Trigonal NbMoSe3S from first principles

NbMoSe3S was derived from WMoSe3Te (P3m1; itself made from WSe2 by substitution) by replacing Te by S, then replacing W by Nb.

How was it computed?
We optimised the atoms and lattice with plane-wave PBE+D3(BJ), keeping the symmetry.

Computing times, on virtual CPUs of a shared Intel Xeon (Granite Rapids) server
Method | k-points | One run
PBE+D3(BJ) | 13×13×3 | 99 s on 1 CPU
r2SCAN+rVV10 | 13×13×3 | 4.8 min on 1 CPU
One run is the wall time to compute the 6-atom cell from scratch, at fixed geometry with those k-points, plus any analysis of its bands, orbitals and charges, which differs between methods.

The density of states is a broadened average over interpolated bands, and can be 20% or more from the value at the Fermi level itself. The formation energy's elemental references include the S8 molecule.

Where are the atoms?
The crystal is trigonal (P3m1). Its primitive cell in POSCAR format:
NbMoSe3S
1.0
3.3137 0 0
-1.6569 2.8698 0
0 0 12.4767
Se Mo S Nb
3 1 1 1
Direct
0.6667 0.3333 0.386
0.3333 0.6667 0.6227
0.6667 0.3333 0.1098
0.6667 0.3333 0.757
0.3333 0.6667 0.8766
0.3333 0.6667 0.2478

What does the calculation predict?
Property | PBE+D3(BJ)
Formation energy (eV/atom) | −0.819
Volume per atom (Å³) | 19.77
Density of states at E_F (states/eV per atom) | 0.49

It has no band gap in PBE+D3(BJ), and the states at the Fermi level are mainly Nb d and Se p. The tight-binding model GFN1-xTB disagrees on the density of states at E_F, giving 0.93 states/eV per atom.